Relaxed structures: HfPdSi

One point defect at a time was put into HfPdSi: Hf-on-Pd antisite; H interstitial. The perfect cell has 24 atoms. Its lattice was held, and the atoms relaxed.

HfPdSi (Pnma), relaxed in r2SCAN+SOC:
{"group": "Pnma", "cell": {"a": 6.575, "b": 3.862, "c": 7.562}, "sites": [["Hf", "4c", 0.0273, 0.25, 0.1788], ["Pd", "4c", 0.1425, 0.25, 0.5619], ["Si", "4c", 0.2408, 0.75, 0.3758]]}

A neutral Hf-on-Pd antisite in HfPdSi (Pnma), 24-atom cell, relaxed in r2SCAN:
24
Lattice="-6.5783 3.8642 0 6.5783 3.8642 0 0 -3.8642 -7.5639" pbc="T T T"
Hf -2.385 0.966 -7.157
Pd 4.271 0.966 -7.074
Si 1.761 0.966 -6.631
Si -4.94 0.966 -6.546
Hf -0.183 -0.916 -6.193
Hf -0.183 2.848 -6.193
Hf -3.491 2.884 -5.08
Hf 3.088 2.912 -5.08
Si -1.568 0.966 -4.693
Si 5.029 0.966 -4.723
Pd 0.966 0.966 -4.221
Pd 0.921 4.83 -4.205
Pd -0.93 -0.954 -3.334
Pd -0.93 2.886 -3.334
Si -5.011 2.895 -2.827
Si 1.567 2.901 -2.827
Hf 3.507 0.966 -2.518
Hf -3.146 0.966 -2.419
Hf 0.265 0.966 -1.368
Hf 0.123 4.83 -1.345
Si -1.685 2.817 -1.022
Si 4.893 2.98 -1.022
Pd -4.259 2.9 -0.476
Pd 2.319 2.896 -0.476

A neutral Hf-on-Pd antisite in HfPdSi (Pnma), 24-atom cell, relaxed in PBEsol:
24
Lattice="-6.5365 3.8416 0 6.5365 3.8416 0 0 -3.8416 -7.5287" pbc="T T T"
Hf -2.361 0.96 -7.117
Pd 4.24 0.96 -7.043
Si 1.748 0.96 -6.599
Si -4.907 0.96 -6.519
Hf -0.182 -0.915 -6.168
Hf -0.182 2.836 -6.168
Hf -3.47 2.866 -5.056
Hf 3.067 2.897 -5.056
Si -1.55 0.96 -4.666
Si 5 0.96 -4.705
Pd 0.963 0.96 -4.202
Pd 0.919 4.802 -4.184
Pd -0.922 -0.951 -3.322
Pd -0.922 2.872 -3.322
Si -4.979 2.878 -2.811
Si 1.557 2.884 -2.811
Hf 3.486 0.96 -2.504
Hf -3.121 0.96 -2.411
Hf 0.259 0.96 -1.362
Hf 0.119 4.802 -1.337
Si -1.683 2.801 -1.021
Si 4.853 2.962 -1.021
Pd -4.234 2.883 -0.47
Pd 2.303 2.88 -0.47

A neutral Hf-on-Pd antisite in HfPdSi (Pnma), 24-atom cell, relaxed in r2SCAN+SOC:
24
Lattice="-6.5748 3.8618 0 6.5748 3.8618 0 0 -3.8618 -7.5615" pbc="T T T"
Hf -2.383 0.965 -7.154
Pd 4.267 0.965 -7.072
Si 1.758 0.965 -6.629
Si -4.936 0.965 -6.544
Hf -0.183 -0.917 -6.192
Hf -0.183 2.848 -6.192
Hf -3.489 2.882 -5.078
Hf 3.086 2.911 -5.078
Si -1.568 0.965 -4.693
Si 5.025 0.965 -4.722
Pd 0.966 0.965 -4.22
Pd 0.921 4.827 -4.204
Pd -0.929 -0.954 -3.333
Pd -0.929 2.885 -3.333
Si -5.007 2.893 -2.826
Si 1.567 2.9 -2.826
Hf 3.505 0.965 -2.518
Hf -3.143 0.965 -2.42
Hf 0.264 0.965 -1.367
Hf 0.123 4.827 -1.345
Si -1.684 2.816 -1.021
Si 4.89 2.977 -1.021
Pd -4.257 2.898 -0.476
Pd 2.318 2.894 -0.476

A neutral H interstitial in HfPdSi (Pnma), 24-atom cell, relaxed in r2SCAN:
25
Lattice="-6.5783 3.8642 0 6.5783 3.8642 0 0 -3.8642 -7.5639" pbc="T T T"
Pd -2.337 0.974 -7.096
Pd 4.241 0.958 -7.096
Si -4.861 0.97 -6.622
Si 1.718 0.962 -6.622
Hf -0.164 -0.966 -6.2
Hf -0.157 2.898 -6.203
Hf 3.135 2.898 -5.169
Hf -3.456 2.898 -5.143
Si -1.564 0.967 -4.728
Si 5.014 0.965 -4.728
Pd 0.982 0.987 -4.233
Pd 0.982 4.81 -4.233
Pd -0.875 -0.966 -3.31
Pd -0.953 2.898 -3.31
H 3.226 2.898 -3.2
Si -4.966 2.898 -2.843
Si 1.48 2.898 -2.814
Hf -3.081 0.974 -2.427
Hf 3.497 0.959 -2.427
Hf 0.198 0.953 -1.34
Hf 0.198 4.843 -1.34
Si -1.685 2.898 -0.927
Si 4.894 2.898 -0.927
Pd -4.218 2.898 -0.471
Pd 2.357 2.898 -0.486

A neutral H interstitial in HfPdSi (Pnma), 24-atom cell, relaxed in PBEsol:
25
Lattice="-6.5365 3.8416 0 6.5365 3.8416 0 0 -3.8416 -7.5287" pbc="T T T"
Pd -2.325 0.966 -7.066
Pd 4.212 0.954 -7.066
Si -4.828 0.964 -6.589
Si 1.709 0.956 -6.589
Hf -0.165 -0.96 -6.176
Hf -0.161 2.881 -6.179
Hf -3.437 2.881 -5.114
Hf 3.109 2.881 -5.141
Si -1.554 0.962 -4.71
Si 4.983 0.959 -4.71
Pd 0.97 0.98 -4.212
Pd 0.97 4.783 -4.212
Pd -0.879 -0.96 -3.298
Pd -0.945 2.881 -3.298
H 3.26 2.881 -3.177
Si -4.944 2.881 -2.828
Si 1.474 2.881 -2.797
Hf 3.473 0.948 -2.418
Hf -3.063 0.973 -2.418
Hf 0.196 0.947 -1.331
Hf 0.196 4.815 -1.331
Si -1.678 2.881 -0.925
Si 4.856 2.881 -0.925
Pd -4.191 2.881 -0.465
Pd 2.343 2.881 -0.479

A neutral H interstitial in HfPdSi (Pnma), 24-atom cell, relaxed in r2SCAN+SOC:
25
Lattice="-6.5748 3.8618 0 6.5748 3.8618 0 0 -3.8618 -7.5615" pbc="T T T"
Pd -2.336 0.974 -7.093
Pd 4.239 0.957 -7.093
Si -4.858 0.969 -6.62
Si 1.716 0.962 -6.62
Hf -0.164 -0.965 -6.199
Hf -0.157 2.896 -6.202
Hf 3.133 2.896 -5.167
Hf -3.454 2.896 -5.14
Si -1.564 0.966 -4.727
Si 5.011 0.964 -4.727
Pd 0.982 0.986 -4.232
Pd 0.982 4.807 -4.232
Pd -0.875 -0.965 -3.309
Pd -0.953 2.896 -3.308
H 3.226 2.896 -3.2
Si -4.963 2.896 -2.842
Si 1.479 2.896 -2.812
Hf -3.08 0.973 -2.427
Hf 3.495 0.958 -2.427
Hf 0.197 0.953 -1.338
Hf 0.197 4.84 -1.338
Si -1.684 2.896 -0.926
Si 4.891 2.896 -0.927
Pd -4.216 2.896 -0.471
Pd 2.356 2.896 -0.487
